Relaxed structures: VSi2

In VSi2, every V atom was replaced by Mn or Hf. Each began in the structure of VSi2, and the atoms and the lattice relaxed within its symmetry.

MnSi2 (P6222), spin-polarized, relaxed in PBEsol:
{"group": "P6_222", "cell": {"a": 4.325, "c": 6.369}, "sites": [["Mn", "3c", 0, 0.5, "2/3"], ["Si", "6i", 0.1678, 0.3357, 0]]}

MnSi2 (P6222), spin-polarized, relaxed in r2SCAN+rVV10:
{"group": "P6_222", "cell": {"a": 4.315, "c": 6.371}, "sites": [["Mn", "3c", 0, 0.5, "2/3"], ["Si", "6i", 0.1677, 0.3353, 0]]}

MnSi2 (P6222), spin-polarized, relaxed in HSE06:
{"group": "P6_222", "cell": {"a": 4.312, "c": 6.378}, "sites": [["Mn", "3c", 0, 0.5, "2/3"], ["Si", "6i", 0.1678, 0.3357, 0]]}

HfSi2 (P6222), held on the lattice of VSi2, relaxed in r2SCAN:
{"group": "P6_222", "cell": {"a": 4.532, "c": 6.321}, "sites": [["Hf", "3c", 0, 0.5, "2/3"], ["Si", "6i", 0.1601, 0.3202, 0]]}

HfSi2 (P6222), held on the lattice of VSi2, relaxed in PBEsol:
{"group": "P6_222", "cell": {"a": 4.524, "c": 6.317}, "sites": [["Hf", "3c", 0, 0.5, "2/3"], ["Si", "6i", 0.1606, 0.3213, 0]]}

HfSi2 (P6222), held on the lattice of VSi2, relaxed in r2SCAN+rVV10:
{"group": "P6_222", "cell": {"a": 4.524, "c": 6.314}, "sites": [["Hf", "3c", 0, 0.5, "2/3"], ["Si", "6i", 0.1602, 0.3205, 0]]}

HfSi2 (P6222), held on the lattice of VSi2, relaxed in HSE06:
{"group": "P6_222", "cell": {"a": 4.52, "c": 6.291}, "sites": [["Hf", "3c", 0, 0.5, "2/3"], ["Si", "6i", 0.1604, 0.3207, 0]]}
